Relaxed structures: YIn3N4

In YIn3N4, every In atom was replaced by Al or Ga. Each began in the structure of YIn3N4, and the atoms and the lattice relaxed within its symmetry.

YAl3N4 (Pmmm), unstable to distortion according to a learned potential, relaxed in PBEsol (Quantum ESPRESSO):
{"group": "Pmmm", "cell": {"a": 2.996, "b": 4.427, "c": 6.047}, "sites": [["Al", "1a", 0, 0, 0], ["Al", "2t", 0.5, 0.5, 0.2356], ["N", "1e", 0, 0.5, 0], ["N", "1g", 0, 0.5, 0.5], ["N", "2s", 0.5, 0, 0.2177], ["Y", "1c", 0, 0, 0.5]]}

YGa3N4 (Pmmm), unstable to distortion according to a learned potential, relaxed in PBEsol (Quantum ESPRESSO):
{"group": "Pmmm", "cell": {"a": 3.095, "b": 4.548, "c": 6.145}, "sites": [["Ga", "1a", 0, 0, 0], ["Ga", "2t", 0.5, 0.5, 0.2399], ["N", "1e", 0, 0.5, 0], ["N", "1g", 0, 0.5, 0.5], ["N", "2s", 0.5, 0, 0.2241], ["Y", "1c", 0, 0, 0.5]]}

YGa3N4 (Pmmm), held on the lattice of YIn3N4, relaxed in PBEsol (Quantum ESPRESSO):
{"group": "Pmmm", "cell": {"a": 3.339, "b": 4.754, "c": 6.577}, "sites": [["Ga", "1a", 0, 0, 0], ["Ga", "2t", 0.5, 0.5, 0.2361], ["N", "1e", 0, 0.5, 0], ["N", "1g", 0, 0.5, 0.5], ["N", "2s", 0.5, 0, 0.2261], ["Y", "1c", 0, 0, 0.5]]}
